Relaxed structures: KAs2

In KAs2, one K atom in 12 was replaced by Sr, Cs or Ba. All runs used one cell of 36 atoms, in which the atoms and the lattice relaxed.

KAs2 (C2/m), relaxed in r2SCAN:
{"group": "C2/m", "cell": {"a": 13.11, "b": 3.648, "c": 8.98, "beta": 125.4}, "sites": [["As", "4i", 0.0302, 0.5, 0.778], ["As", "4i", 0.0669, 0, 0.4442], ["K", "4i", 0.1896, 0, 0.184]]}

Sr substituting for K in KAs2 (C2/m), 1 in 12, relaxed in r2SCAN:
36
Lattice="1.3548 5.5716 7.2096 -1.3548 5.5716 -7.2096 -13.0062 0 0.084" pbc="T T T"
K -12.854 5.572 -5.816
As -9.381 5.572 -5.548
As -9.196 3.716 -3.954
As -2.751 5.572 -4.015
As -9.196 7.427 -3.954
As -11.543 3.696 -3.182
As -11.543 7.448 -3.182
As -5.064 5.572 -3.128
As -11.447 5.572 -1.591
As -11.491 1.861 -1.542
As -4.944 3.791 -1.505
As -4.944 7.353 -1.505
As -11.491 9.282 -1.542
K -1.508 3.715 -1.373
K -1.508 7.428 -1.373
K -8.028 5.572 -1.322
K -8.031 1.881 -1.227
K -8.031 9.262 -1.227
K -4.943 1.772 1.372
K -11.492 3.72 1.389
Sr -5.041 5.572 1.4
K -11.492 7.423 1.389
K -4.943 9.372 1.372
As -1.556 1.865 1.593
As -1.724 5.572 1.561
As -1.556 9.279 1.593
As -7.898 3.761 1.675
As -7.898 7.383 1.675
As -1.51 3.725 3.191
As -1.51 7.418 3.191
As -7.876 5.572 3.323
As -3.822 3.758 4.083
As -10.235 5.572 4.074
As -3.822 7.385 4.083
As -3.645 5.572 5.665
K -0.2 5.572 5.874

Sr substituting for K in KAs2 (C2/m), 1 in 12, relaxed in PBEsol:
36
Lattice="1.356 5.5407 7.1725 -1.356 5.5407 -7.1725 -12.8424 0 0.0506" pbc="T T T"
K -12.691 5.541 -5.84
As -9.264 5.541 -5.533
As -2.689 5.541 -3.993
As -9.064 3.687 -3.939
As -9.064 7.395 -3.939
As -11.413 3.675 -3.211
As -11.413 7.406 -3.211
As -5.003 5.541 -3.147
As -11.367 1.851 -1.557
As -11.288 5.541 -1.613
As -11.367 9.231 -1.557
As -4.88 3.761 -1.511
As -4.88 7.32 -1.511
K -1.487 3.699 -1.355
K -1.487 7.382 -1.355
K -7.92 5.541 -1.329
K -7.955 1.87 -1.208
K -7.955 9.211 -1.208
K -4.862 1.771 1.332
K -11.343 3.702 1.343
Sr -4.986 5.541 1.344
K -11.343 7.379 1.343
K -4.862 9.31 1.332
As -1.714 5.541 1.549
As -1.518 1.857 1.573
As -7.785 3.745 1.639
As -7.785 7.336 1.639
As -1.518 9.224 1.573
As -1.489 3.703 3.188
As -1.489 7.378 3.188
As -7.748 5.541 3.305
As -3.806 3.731 4.041
As -10.111 5.541 4.014
As -3.806 7.351 4.041
As -3.611 5.541 5.632
K -0.203 5.541 5.852

Cs substituting for K in KAs2 (C2/m), 1 in 12, relaxed in r2SCAN:
36
Lattice="1.4126 5.4817 7.3702 -1.4126 5.4817 -7.3702 -13.2211 0 0.022" pbc="T T T"
K -13.103 5.482 -5.986
As -9.61 5.482 -5.715
As -9.487 3.652 -4.09
As -2.843 5.482 -4.101
As -9.487 7.311 -4.09
As -5.165 5.482 -3.256
As -11.807 3.661 -3.23
As -11.807 7.302 -3.23
As -5.012 3.625 -1.652
As -5.012 7.339 -1.652
As -11.655 1.823 -1.617
As -11.658 5.482 -1.598
As -11.655 9.14 -1.617
K -8.162 1.821 -1.368
K -1.518 3.651 -1.355
K -8.158 5.482 -1.358
K -1.518 7.312 -1.355
K -8.162 9.142 -1.368
Cs -4.966 5.482 1.313
K -5.114 1.808 1.384
K -11.659 3.637 1.389
K -11.659 7.327 1.389
K -5.114 9.155 1.384
As -8.247 3.637 1.644
As -8.247 7.327 1.644
As -1.585 1.836 1.653
As -1.333 5.482 1.66
As -1.585 9.128 1.653
As -1.42 3.649 3.289
As -8.076 5.482 3.254
As -1.42 7.314 3.289
As -3.769 3.654 4.105
As -10.391 5.482 4.123
As -3.769 7.309 4.105
As -3.661 5.482 5.74
K -0.145 5.482 6.014

Cs substituting for K in KAs2 (C2/m), 1 in 12, relaxed in PBEsol:
36
Lattice="1.4042 5.4528 7.3203 -1.4042 5.4528 -7.3203 -13.0335 0 0.0009" pbc="T T T"
K -12.925 5.453 -5.987
As -9.475 5.453 -5.691
As -9.339 3.633 -4.056
As -2.784 5.453 -4.058
As -9.339 7.272 -4.056
As -11.662 3.643 -3.243
As -5.105 5.453 -3.247
As -11.662 7.263 -3.243
As -11.503 1.812 -1.621
As -4.947 3.598 -1.638
As -11.498 5.453 -1.601
As -4.947 7.308 -1.638
As -11.503 9.094 -1.621
K -8.061 1.813 -1.345
K -1.504 3.629 -1.33
K -8.04 5.453 -1.339
K -1.504 7.276 -1.33
K -8.061 9.093 -1.345
K -5.035 1.793 1.347
K -11.478 3.616 1.343
Cs -4.865 5.453 1.275
K -11.478 7.29 1.343
K -5.035 9.112 1.347
As -1.562 1.824 1.635
As -8.102 3.619 1.616
As -1.29 5.453 1.629
As -8.102 7.287 1.616
As -1.562 9.082 1.635
As -7.92 5.453 3.236
As -1.4 3.634 3.275
As -1.4 7.271 3.275
As -3.751 3.633 4.05
As -3.751 7.272 4.05
As -10.243 5.453 4.056
As -3.623 5.453 5.693
K -0.149 5.453 5.983

Ba substituting for K in KAs2 (C2/m), 1 in 12, relaxed in r2SCAN:
36
Lattice="1.3701 5.5889 7.2321 -1.3701 5.5889 -7.2321 -13.0616 0 0.067" pbc="T T T"
K -12.933 5.589 -5.843
As -9.464 5.589 -5.582
As -9.28 3.729 -3.99
As -2.784 5.589 -4.028
As -9.28 7.449 -3.99
As -11.617 3.711 -3.19
As -11.617 7.467 -3.19
As -5.094 5.589 -3.144
As -11.526 1.865 -1.559
As -11.515 5.589 -1.598
As -11.526 9.313 -1.559
As -4.96 3.768 -1.547
As -4.96 7.41 -1.547
K -1.497 3.723 -1.369
K -8.093 5.589 -1.359
K -1.497 7.455 -1.369
K -8.068 1.874 -1.267
K -8.068 9.304 -1.267
K -5.007 1.759 1.384
K -11.526 3.729 1.385
Ba -5.02 5.589 1.368
K -11.526 7.449 1.385
K -5.007 9.419 1.384
As -1.585 1.873 1.61
As -1.578 5.589 1.596
As -1.585 9.305 1.61
As -7.996 3.75 1.653
As -7.996 7.428 1.653
As -1.47 3.725 3.217
As -1.47 7.453 3.217
As -7.912 5.589 3.278
As -3.787 3.754 4.098
As -10.258 5.589 4.083
As -3.787 7.424 4.098
As -3.641 5.589 5.683
K -0.179 5.589 5.901

Ba substituting for K in KAs2 (C2/m), 1 in 12, relaxed in PBEsol:
36
Lattice="1.3684 5.547 7.2049 -1.3684 5.547 -7.2049 -12.8807 0 0.0356" pbc="T T T"
K -12.763 5.547 -5.874
As -9.344 5.547 -5.574
As -9.142 3.697 -3.974
As -2.729 5.547 -4.016
As -9.142 7.397 -3.974
As -11.483 3.681 -3.219
As -5.041 5.547 -3.175
As -11.483 7.413 -3.219
As -11.385 1.849 -1.575
As -11.357 5.547 -1.622
As -11.385 9.245 -1.575
As -4.902 3.746 -1.55
As -4.902 7.348 -1.55
K -1.488 3.697 -1.355
K -1.488 7.398 -1.355
K -7.976 1.861 -1.251
K -7.979 5.547 -1.349
K -7.976 9.233 -1.251
K -4.927 1.752 1.345
K -11.353 3.703 1.34
Ba -4.924 5.547 1.326
K -11.353 7.391 1.34
K -4.927 9.342 1.345
As -1.555 1.866 1.593
As -7.851 3.723 1.624
As -1.528 5.547 1.574
As -7.851 7.371 1.624
As -1.555 9.228 1.593
As -1.449 3.703 3.216
As -1.449 7.391 3.216
As -7.745 5.547 3.263
As -10.101 5.547 4.024
As -3.774 3.733 4.06
As -3.774 7.361 4.06
As -3.598 5.547 5.667
K -0.174 5.547 5.888
